Relaxed structures: NiCu3

In NiCu3, every Cu atom was replaced by Fe, Co, Ag or Pt. Each began in the structure of NiCu3, and the atoms and the lattice relaxed within its symmetry.

NiCu3 (Pmmm), relaxed in HSE06 (our DFT code):
{"group": "Pmmm", "cell": {"a": 2.568, "b": 3.505, "c": 5.116}, "sites": [["Cu", "1c", 0, 0, 0.5], ["Cu", "2t", 0.5, 0.5, 0.2448], ["Ni", "1a", 0, 0, 0]]}

NiCu3 (Pmmm), relaxed in vdW-DF (SIESTA):
{"group": "Pmmm", "cell": {"a": 2.589, "b": 3.61, "c": 5.201}, "sites": [["Cu", "1c", 0, 0, 0.5], ["Cu", "2t", 0.5, 0.5, 0.2452], ["Ni", "1a", 0, 0, 0]]}

NiCu3 (Pmmm), relaxed in LDA (CP2K):
{"group": "Pmmm", "cell": {"a": 2.481, "b": 3.49, "c": 4.983}, "sites": [["Cu", "1c", 0, 0, 0.5], ["Cu", "2t", 0.5, 0.5, 0.2462], ["Ni", "1a", 0, 0, 0]]}

NiFe3 (Pmmm), spin-polarized, relaxed in r2SCAN (our DFT code):
{"group": "Pmmm", "cell": {"a": 2.491, "b": 3.859, "c": 4.883}, "sites": [["Fe", "1c", 0, 0, 0.5], ["Fe", "2t", 0.5, 0.5, 0.2489], ["Ni", "1a", 0, 0, 0]]}

NiFe3 (Pmmm), spin-polarized, relaxed in PBEsol (our DFT code) (doubtful):
{"group": "Pmmm", "cell": {"a": 2.415, "b": 3.548, "c": 4.833}, "sites": [["Fe", "1c", 0, 0, 0.5], ["Fe", "2t", 0.5, 0.5, 0.2539], ["Ni", "1a", 0, 0, 0]]}

NiCo3 (Pmmm), spin-polarized, relaxed in PBEsol (our DFT code):
{"group": "Pmmm", "cell": {"a": 2.434, "b": 3.498, "c": 4.884}, "sites": [["Co", "1c", 0, 0, 0.5], ["Co", "2t", 0.5, 0.5, 0.252], ["Ni", "1a", 0, 0, 0]]}

NiAg3 (Pmmm), relaxed in PBEsol (our DFT code):
{"group": "Pmmm", "cell": {"a": 2.826, "b": 3.694, "c": 5.771}, "sites": [["Ag", "1c", 0, 0, 0.5], ["Ag", "2t", 0.5, 0.5, 0.2336], ["Ni", "1a", 0, 0, 0]]}

NiAg3 (Pmmm), relaxed in HSE06 (our DFT code):
{"group": "Pmmm", "cell": {"a": 2.9, "b": 3.68, "c": 5.933}, "sites": [["Ag", "1c", 0, 0, 0.5], ["Ag", "2t", 0.5, 0.5, 0.2311], ["Ni", "1a", 0, 0, 0]]}

NiAg3 (Pmmm), relaxed in LDA (CP2K):
{"group": "Pmmm", "cell": {"a": 2.825, "b": 3.583, "c": 5.819}, "sites": [["Ag", "1c", 0, 0, 0.5], ["Ag", "2t", 0.5, 0.5, 0.2313], ["Ni", "1a", 0, 0, 0]]}

NiPt3 (Pmmm), held on the lattice of NiCu3, relaxed in r2SCAN (our DFT code):
{"group": "Pmmm", "cell": {"a": 2.515, "b": 3.516, "c": 5.035}, "sites": [["Ni", "1a", 0, 0, 0], ["Pt", "1c", 0, 0, 0.5], ["Pt", "2t", 0.5, 0.5, 0.239]]}

NiPt3 (Pmmm), held on the lattice of NiCu3, relaxed in PBEsol (our DFT code):
{"group": "Pmmm", "cell": {"a": 2.505, "b": 3.508, "c": 5.017}, "sites": [["Ni", "1a", 0, 0, 0], ["Pt", "1c", 0, 0, 0.5], ["Pt", "2t", 0.5, 0.5, 0.2393]]}
